Ta2Nb2C3 (R3m)

The starting structure is that of Ta4C3 (R3m), with 1/2 of the Ta replaced by Nb in one ordered arrangement.

PBEsol: plane-wave DFT, gave the structure
PET-OMAD-S: machine-learned potential, relaxed for itself
r2SCAN: meta-GGA DFT, at the PBEsol geometry

Computing times, on virtual CPUs of a shared Intel Xeon (Granite Rapids) server
Method | k-points | One run
PBEsol | 12×12×12 | 1.9 min on 2 CPUs
r2SCAN | 12×12×12 | 4.2 min on 1 CPU
PET-OMAD-S | n/a | under 1 s on 1 CPU
One run is the wall time to compute the 7-atom cell from scratch, at fixed geometry with those k-points, plus any analysis of its bands, orbitals and charges, which differs between methods.

The density of states is a broadened average over interpolated bands, and can be 20% or more from the value at the Fermi level itself. The formation energy's elemental references include diamond-cubic C.

The crystal is trigonal (R3m). Its primitive cell in POSCAR format:
Ta2Nb2C3
1.0
1.5548 2.693 0
-1.5548 2.693 0
0 -1.7953 10.1732
C Nb Ta
3 2 2
Direct
0.4975 0.4975 0.4924
0.004 0.004 0.012
0.9152 0.9152 0.7456
0.6266 0.6266 0.8797
0.3754 0.3754 0.1261
0.7906 0.7906 0.3719
0.2058 0.2058 0.6173

Formation energy (eV/atom): PBEsol gives −0.615, PET-OMAD-S gives −0.620
Volume per atom (Å³): PBEsol gives 12.17, PET-OMAD-S gives 12.17
Bulk modulus (GPa): PET-OMAD-S gives 248
Density of states at E_F (states/eV per atom): PBEsol gives 0.37, r2SCAN gives 0.27
Highest phonon at Γ (cm⁻¹): PBEsol gives 698, PET-OMAD-S gives 693

It has no band gap in PBEsol, and the states at the Fermi level are mainly Nb d and Ta d.

At 0 K, PBEsol finds no imaginary vibration at the zone centre.